Relaxed structures: CaLaIrNi

In CaLaIrNi, every Ir atom was replaced by Co, Ru, Rh or Au. Each began in the structure of CaLaIrNi, and the atoms and the lattice relaxed within its symmetry.

CaLaIrNi (Amm2), relaxed in LDA (our DFT code):
{"group": "Amm2", "cell": {"a": 4.053, "b": 4.016, "c": 10.42}, "sites": [["Ca", "2a", 0, 0, 0.0002], ["Ir", "2a", 0, 0, 0.707], ["La", "2b", 0.5, 0, 0.2866], ["Ni", "2b", 0.5, 0, 0.5771]]}

CaLaCoNi (Amm2), relaxed in PBEsol (VASP):
{"group": "Amm2", "cell": {"a": 3.917, "b": 3.993, "c": 10.747}, "sites": [["Ca", "2a", 0, 0, 0.0003], ["Co", "2a", 0, 0, 0.2972], ["La", "2b", 0.5, 0, 0.719], ["Ni", "2b", 0.5, 0, 0.4127]]}

CaLaCoNi (Amm2), relaxed in LDA (our DFT code):
{"group": "Amm2", "cell": {"a": 3.854, "b": 3.926, "c": 10.566}, "sites": [["Ca", "2a", 0, 0, 0.0001], ["Co", "2a", 0, 0, 0.2957], ["La", "2b", 0.5, 0, 0.7179], ["Ni", "2b", 0.5, 0, 0.4154]]}

CaLaRuNi (Amm2), relaxed in PBEsol (VASP):
{"group": "Amm2", "cell": {"a": 4.02, "b": 4.182, "c": 10.611}, "sites": [["Ca", "2a", 0, 0, 0.0002], ["La", "2b", 0.5, 0, 0.716], ["Ni", "2b", 0.5, 0, 0.4141], ["Ru", "2a", 0, 0, 0.2988]]}

CaLaRuNi (Amm2), relaxed in LDA (our DFT code):
{"group": "Amm2", "cell": {"a": 3.978, "b": 4.134, "c": 10.4}, "sites": [["Ca", "2a", 0, 0, 0.9998], ["La", "2b", 0.5, 0, 0.7142], ["Ni", "2b", 0.5, 0, 0.4163], ["Ru", "2a", 0, 0, 0.2987]]}

CaLaRhNi (Amm2), relaxed in LDA (our DFT code):
{"group": "Amm2", "cell": {"a": 4.032, "b": 3.947, "c": 10.478}, "sites": [["Ca", "2a", 0, 0, 0.0009], ["La", "2b", 0.5, 0, 0.284], ["Ni", "2b", 0.5, 0, 0.5732], ["Rh", "2a", 0, 0, 0.7128]]}

CaLaAuNi (Amm2), relaxed in PBEsol (VASP):
{"group": "Amm2", "cell": {"a": 4.649, "b": 3.966, "c": 10.266}, "sites": [["Au", "2a", 0, 0, 0.7104], ["Ca", "2a", 0, 0, 0.0001], ["La", "2b", 0.5, 0, 0.2808], ["Ni", "2b", 0.5, 0, 0.5796]]}

CaLaAuNi (Amm2), relaxed in LDA (our DFT code):
{"group": "Amm2", "cell": {"a": 4.605, "b": 3.936, "c": 10.017}, "sites": [["Au", "2a", 0, 0, 0.7095], ["Ca", "2a", 0, 0, 0.0003], ["La", "2b", 0.5, 0, 0.2836], ["Ni", "2b", 0.5, 0, 0.5774]]}

CaLaAuNi (Amm2), held on the lattice of CaLaIrNi, relaxed in r2SCAN (our DFT code):
{"group": "Amm2", "cell": {"a": 4.142, "b": 4.17, "c": 10.675}, "sites": [["Au", "2a", 0, 0, 0.2918], ["Ca", "2a", 0, 0, 0.9953], ["La", "2b", 0.5, 0, 0.7013], ["Ni", "2b", 0.5, 0, 0.4407]]}

CaLaAuNi (Amm2), held on the lattice of CaLaIrNi, relaxed in PBEsol (VASP):
{"group": "Amm2", "cell": {"a": 4.099, "b": 4.067, "c": 10.602}, "sites": [["Au", "2a", 0, 0, 0.7102], ["Ca", "2a", 0, 0, 0.0038], ["La", "2b", 0.5, 0, 0.2963], ["Ni", "2b", 0.5, 0, 0.5607]]}

CaLaAuNi (Amm2), held on the lattice of CaLaIrNi, relaxed in LDA (our DFT code):
{"group": "Amm2", "cell": {"a": 4.056, "b": 4.018, "c": 10.413}, "sites": [["Au", "2a", 0, 0, 0.7094], ["Ca", "2a", 0, 0, 0.0045], ["La", "2b", 0.5, 0, 0.2997], ["Ni", "2b", 0.5, 0, 0.5573]]}
